YPd5Ge2 (Immm)

The starting structure is a calculated one from the Alexandria database (agm003474983).

We optimised the atoms and lattice with plane-wave PBEsol in VASP, keeping the symmetry. For comparison we relaxed it with the machine-learned potential PET-OMat-S.

Computing times, on virtual CPUs of a shared Intel Xeon server
Method | k-points | One run
PBEsol (VASP) | 12×12×12 | 94 s on 16 CPUs
r2SCAN (VASP) | 12×12×12 | 4.6 min on 12 CPUs
PET-OMat-S | n/a | under 1 s on 1 CPU
One run is the wall time to compute the 8-atom cell from scratch, at fixed geometry with those k-points, plus any analysis of its bands, orbitals and charges, which differs between methods.

The density of states is a broadened average over interpolated bands, and can be 20% or more from the value at the Fermi level itself.

data_YPd5Ge2
_symmetry_space_group_name_H-M 'Immm'
_symmetry_Int_Tables_number 71
_cell_length_a 3.8
_cell_length_b 7.167
_cell_length_c 9.776
_cell_angle_alpha 90
_cell_angle_beta 90
_cell_angle_gamma 90
loop_
_atom_site_label
_atom_site_fract_x
_atom_site_fract_y
_atom_site_fract_z
Ge1 0.5 0 0.2494
Y1 0 0 0
Pd1 0 0.5 0
Pd2 0 0.1967 0.3556

Method | Formation energy (eV/atom) | Volume per atom (Å³) | Bulk modulus (GPa) | Density of states at E_F (states/eV per atom)
PBEsol | −0.691 | 16.64 | n/a | 0.43
PET-OMat-S | −0.669 | 17.43 | 131 | n/a

It has no band gap in PBEsol.

At 0 K, PET-OMat-S finds no imaginary vibration in a supercell of 64 atoms.